Relaxed structures: Sc2BiSbTe6

In Sc2BiSbTe6, one Sc atom in 6 (site 2 of 2) was replaced by Ti, Y or Cd. All runs used one cell of 30 atoms, in which the atoms and the lattice relaxed.

Sc2BiSbTe6 (P1), relaxed in r2SCAN+D3(BJ):
30
Lattice="-7.3087 4.2195 -0.0035 -7.3088 -8.4392 -0.0011 4.876 -0.0018 10.2418" pbc="T T T"
Sb -8.514 -6.328 2.024
Bi -12.19 -4.219 1.951
Bi -4.881 -4.219 1.954
Sb -8.514 -2.109 2.023
Sb -1.205 -2.109 2.026
Bi -4.881 0.001 1.953
Te -6.136 -6.328 3.703
Te -9.702 -4.218 3.684
Te -2.394 -4.218 3.687
Te -6.136 -2.108 3.702
Te -2.393 0.002 3.686
Te -6.136 2.111 3.701
Te -3.646 -6.332 6.727
Te -3.646 -2.113 6.726
Te -3.646 2.107 6.726
Te -7.309 -4.222 6.757
Te -7.309 -0.003 6.757
Te 0 -0.003 6.759
Sc -4.863 -4.222 8.243
Sc -4.863 -0.003 8.242
Sc 2.446 -0.003 8.245
Sc -8.529 -2.113 8.265
Sc -1.22 -2.112 8.268
Sc -1.22 2.107 8.267
Te -6.073 -6.332 10.024
Te -9.759 -4.222 10.044
Te -2.45 -4.222 10.046
Te -6.073 -2.113 10.023
Te 1.235 -2.113 10.026
Te -2.45 -0.003 10.046

Sc2BiSbTe6 (P1), relaxed in rVV10:
30
Lattice="-7.4326 4.2917 -0.0049 -7.43 -8.5788 -0.0012 4.9595 -0.0039 10.2741" pbc="T T T"
Bi -12.393 -4.286 1.99
Bi -4.961 -4.288 1.994
Bi -4.962 0.002 1.993
Sb -8.658 -6.432 2.067
Sb -8.659 -2.142 2.066
Sb -1.227 -2.143 2.07
Te -6.232 -6.433 3.774
Te -9.871 -4.286 3.757
Te -2.44 -4.288 3.761
Te -6.233 -2.142 3.773
Te -2.441 0.003 3.76
Te -6.234 2.148 3.772
Te -3.705 -6.439 6.71
Te -7.428 -4.293 6.741
Te -3.706 -2.149 6.709
Te -7.429 -0.003 6.74
Te 0.002 -0.004 6.744
Te -3.707 2.142 6.708
Sc -4.942 -4.293 8.241
Sc -4.943 -0.003 8.24
Sc 2.489 -0.004 8.244
Sc -8.67 -2.147 8.264
Sc -1.238 -2.149 8.268
Sc -1.239 2.141 8.266
Te -6.174 -6.438 10.021
Te -9.919 -4.292 10.039
Te -2.488 -4.293 10.042
Te -6.175 -2.148 10.019
Te 1.257 -2.15 10.023
Te -2.488 -0.003 10.041

Ti substituting for Sc (site 2 of 2) in Sc2BiSbTe6 (P1), 1 in 6, spin-polarized, relaxed in r2SCAN+D3(BJ):
30
Lattice="-7.2917 4.2069 -0.0083 -7.2908 -8.4123 -0.004 4.8704 -0.0038 10.2165" pbc="T T T"
Bi -12.159 -4.209 1.925
Bi -4.87 -4.203 1.946
Sb -8.496 -6.317 2.015
Sb -8.493 -2.094 2.011
Sb -1.2 -2.098 2.032
Bi -4.865 0.005 1.958
Te -6.126 -6.31 3.691
Te -9.676 -4.206 3.666
Te -2.39 -4.205 3.688
Te -6.13 -2.108 3.702
Te -2.385 0.007 3.699
Te -6.117 2.114 3.705
Te -3.636 -6.317 6.685
Te -3.642 -2.112 6.694
Te -7.282 0.002 6.725
Te -3.556 2.106 6.707
Te -7.335 -4.267 6.762
Te -0.034 0.047 6.772
Sc -4.858 -4.223 8.215
Sc -8.509 -2.108 8.237
Sc -1.222 -2.102 8.247
Sc -4.83 0.018 8.206
Sc 2.454 -0.014 8.216
Ti -1.183 2.094 8.27
Te -6.081 -6.323 9.967
Te -9.709 -4.252 9.982
Te -2.446 -4.211 10.014
Te -6.052 -2.105 9.979
Te 1.238 -2.103 9.995
Te -2.417 0.037 9.995

Ti substituting for Sc (site 2 of 2) in Sc2BiSbTe6 (P1), 1 in 6, spin-polarized, relaxed in rVV10:
30
Lattice="-7.4036 4.2728 -0.0028 -7.4038 -8.546 -0.0007 4.9386 -0.0015 10.2509" pbc="T T T"
Bi -12.352 -4.276 1.987
Bi -4.943 -4.271 1.988
Bi -4.938 0.001 2.016
Sb -8.634 -6.416 2.06
Sb -8.62 -2.127 2.065
Sb -1.217 -2.134 2.089
Te -9.831 -4.274 3.75
Te -6.219 -6.409 3.77
Te -2.436 -4.278 3.77
Te -6.215 -2.148 3.788
Te -2.425 0.011 3.781
Te -6.2 2.146 3.798
Te -3.697 -6.418 6.669
Te -7.438 -4.341 6.743
Te -3.696 -2.146 6.68
Te -7.396 0.004 6.716
Te -0.038 0.065 6.739
Te -3.63 2.137 6.707
Sc -4.937 -4.291 8.222
Sc -8.645 -2.151 8.239
Sc -4.907 0.002 8.222
Sc 2.48 0.006 8.229
Sc -1.236 -2.123 8.25
Ti -1.245 2.137 8.252
Te -6.214 -6.418 9.967
Te -9.861 -4.323 9.978
Te -2.483 -4.276 10.01
Te -6.154 -2.143 9.987
Te 1.256 -2.132 9.996
Te -2.452 0.05 9.995

Y substituting for Sc (site 2 of 2) in Sc2BiSbTe6 (P1), 1 in 6, relaxed in r2SCAN+D3(BJ):
30
Lattice="-7.3468 4.2421 -0.0027 -7.3467 -8.4842 -0.0003 4.9004 -0.0019 10.253" pbc="T T T"
Bi -4.907 -0.001 1.939
Bi -12.25 -4.24 1.969
Bi -4.901 -4.239 1.957
Sb -8.566 -2.129 2.043
Sb -1.215 -2.123 2.025
Sb -8.55 -6.349 2.054
Te -6.151 -6.358 3.713
Te -9.762 -4.238 3.711
Te -2.404 -4.236 3.686
Te -6.16 -2.108 3.69
Te -2.41 -0.004 3.675
Te -6.174 2.109 3.685
Te -7.284 -4.134 6.719
Te -3.656 -2.116 6.747
Te 0.043 -0.105 6.715
Te -3.779 2.104 6.682
Te -3.665 -6.364 6.757
Te -7.36 -0.01 6.775
Sc 2.451 -0.01 8.248
Y -1.225 2.123 8.247
Sc -4.872 -4.229 8.254
Sc -8.573 -2.108 8.287
Sc -1.226 -2.142 8.284
Sc -4.91 -0.014 8.251
Te -6.109 -2.127 10.046
Te 1.24 -2.13 10.035
Te -2.494 -8.431 10.095
Te -6.037 -6.358 10.065
Te -2.462 -4.242 10.072
Te -2.501 -0.061 10.085

Y substituting for Sc (site 2 of 2) in Sc2BiSbTe6 (P1), 1 in 6, relaxed in rVV10:
30
Lattice="-7.4658 4.3114 -0.0027 -7.4631 -8.618 0.0011 4.9785 -0.004 10.2891" pbc="T T T"
Bi -12.445 -4.306 2.013
Bi -4.978 -4.306 2.003
Bi -4.983 0.001 1.98
Sb -8.689 -6.447 2.103
Sb -8.707 -2.163 2.088
Sb -1.239 -2.156 2.067
Te -6.242 -6.459 3.792
Te -9.927 -4.304 3.79
Te -2.449 -4.303 3.765
Te -6.251 -2.14 3.765
Te -2.457 -0.004 3.753
Te -6.269 2.143 3.756
Te -3.724 -6.466 6.741
Te -7.402 -4.204 6.707
Te -3.716 -2.15 6.729
Te 0.044 -0.103 6.701
Te -3.836 2.137 6.667
Te -7.477 -0.01 6.76
Sc -4.95 -4.296 8.257
Sc -1.246 -2.177 8.285
Sc -8.711 -2.141 8.289
Sc -4.989 -0.015 8.255
Sc 2.491 -0.011 8.251
Y -1.245 2.156 8.259
Te -6.21 -2.162 10.048
Te 1.258 -2.165 10.035
Te -2.532 -8.564 10.098
Te -6.13 -6.457 10.069
Te -2.498 -4.308 10.07
Te -2.542 -0.066 10.086

Cd substituting for Sc (site 2 of 2) in Sc2BiSbTe6 (P1), 1 in 6, relaxed in r2SCAN+D3(BJ):
30
Lattice="-7.3638 4.2292 -0.0111 -7.3388 -8.4151 -0.0483 4.9354 0.0192 10.2172" pbc="T T T"
Sb -8.608 -6.352 1.818
Bi -4.938 0.016 1.918
Bi -12.254 -4.184 1.972
Bi -4.917 -4.231 2.016
Sb -8.57 -2.074 1.982
Sb -1.221 -2.111 2.011
Te -9.758 -4.22 3.647
Te -2.422 0.014 3.643
Te -6.204 -6.33 3.692
Te -2.4 -4.22 3.701
Te -6.193 -2.08 3.699
Te -6.21 2.093 3.703
Te -3.842 2.153 6.612
Te -3.592 -6.274 6.702
Te -7.219 -4.044 6.699
Te -3.597 -2.046 6.694
Te 0.142 -0.1 6.69
Te -7.32 0.039 6.744
Cd -1.265 2.104 7.687
Sc -4.806 -4.158 8.223
Sc -4.865 0.029 8.238
Sc -1.182 -2.071 8.267
Sc -8.548 -2.048 8.26
Sc 2.519 0.044 8.287
Te -6.001 -6.255 10
Te -2.413 -4.166 10.024
Te -9.797 -4.133 10.021
Te -6.071 -2.065 9.999
Te 1.283 -2.086 10.002
Te -2.452 0.009 10.016

Cd substituting for Sc (site 2 of 2) in Sc2BiSbTe6 (P1), 1 in 6, relaxed in rVV10:
30
Lattice="-7.466 4.3087 -0.0034 -7.4422 -8.5761 -0.0461 4.996 0.0244 10.2589" pbc="T T T"
Sb -8.72 -6.473 1.869
Bi -12.415 -4.266 2.017
Sb -8.683 -2.109 2.041
Bi -4.992 0.02 1.965
Bi -4.976 -4.304 2.059
Sb -1.231 -2.148 2.06
Te -9.889 -4.304 3.73
Te -2.454 0.012 3.726
Te -6.278 -6.45 3.763
Te -2.432 -4.295 3.783
Te -6.26 -2.119 3.78
Te -6.276 2.131 3.785
Te -3.913 2.195 6.617
Te -3.667 -6.386 6.692
Te -7.335 -4.104 6.678
Te -3.671 -2.083 6.689
Te 0.13 -0.11 6.668
Te -7.44 0.044 6.741
Cd -1.274 2.149 7.732
Sc -4.891 -4.236 8.24
Sc -8.685 -2.082 8.279
Sc -1.217 -2.11 8.281
Sc -4.947 0.028 8.261
Sc 2.541 0.057 8.305
Te -6.107 -6.374 10.004
Te -9.942 -4.213 10.026
Te -2.453 -4.24 10.031
Te -6.178 -2.106 10.012
Te 1.286 -2.122 10.008
Te -2.499 0.006 10.029
